Crystal record: YVO3 (Pm-3m)

This crystal was built from YTiO3 (Pm-3m; itself made from LaTiO3 by substitution) by replacing Ti by V.

Method
PBEsol: plane-wave DFT (VASP), gave the structure
PET-OMat-S: machine-learned potential, relaxed for itself
r2SCAN: meta-GGA DFT (VASP), at the PBEsol geometry

Computing times, on virtual CPUs of a shared server
Method | k-points | One run
PBEsol (VASP) | 10×10×10 | 93 s on 1 CPU
r2SCAN (VASP) | 10×10×10 | 3.8 min on 1 CPU
PET-OMat-S | n/a | under 1 s on 1 CPU
One run is the wall time to compute the 5-atom cell from scratch, at fixed geometry with those k-points, plus any analysis of its bands, orbitals and charges, which differs between methods.

A machine-learned potential finds that this structure, once disturbed, distorts and gains at least 345 meV per atom. The density of states is a broadened average over interpolated bands, and can be 20% or more from the value at the Fermi level itself. PBEsol often misses the gap of magnetic compounds like this one. The spins were started parallel, and another order may lie lower.

Structure
The crystal is cubic (Pm-3m). Its primitive cell in extended XYZ format, in Å:
5
Lattice="3.7701 0 0 0 3.7701 0 0 0 3.7701" pbc="T T T"
O 0 1.885 1.885
O 1.885 0 1.885
O 1.885 1.885 0
V 1.885 1.885 1.885
Y 0 0 0

Stability
At 0 K, PET-OMat-S finds it unstable, with imaginary vibration at the zone centre (down to 174i cm⁻¹).

Properties
Property | Method and value
Formation energy (eV/atom) | PBEsol gives −2.816
Spin moment per atom (μB) | PBEsol gives 0.09, r2SCAN gives 0.40
Volume per atom (Å³) | PBEsol gives 10.72, PET-OMat-S gives 11.77
Bulk modulus (GPa) | PBEsol gives 221, PET-OMat-S gives 171
Density of states at E_F (states/eV per atom) | PBEsol gives 0.52, r2SCAN gives 0.60
Shear modulus (GPa) | PBEsol gives 67, PET-OMat-S gives 59

It has no band gap in PBEsol, and the states at the Fermi level are mainly V d. With 13×13×13 k-points in place of 10×10×10, PBEsol gives a spin moment per atom of 0.00 μB.

Experiment
A sample of this composition has been made, with a cell that fits Pnma (quoted by Ulrich et al., 2003).